Relaxed structures: TaW3

In TaW3, every Ta atom was replaced by Ti, V or Nb. Each began in the structure of TaW3, and the atoms and the lattice relaxed within its symmetry.

VW3 (Immm), held on the lattice of TaW3, relaxed in r2SCAN:
{"group": "Immm", "cell": {"a": 3.196, "b": 4.516, "c": 9.049}, "sites": [["V", "2a", 0, 0, 0], ["W", "2c", 0, 0, 0.5], ["W", "4j", 0, 0.5, 0.2498]]}

VW3 (Immm), held on the lattice of TaW3, relaxed in PBEsol:
{"group": "Immm", "cell": {"a": 3.179, "b": 4.494, "c": 9.005}, "sites": [["V", "2a", 0, 0, 0], ["W", "2c", 0, 0, 0.5], ["W", "4j", 0, 0.5, 0.2501]]}
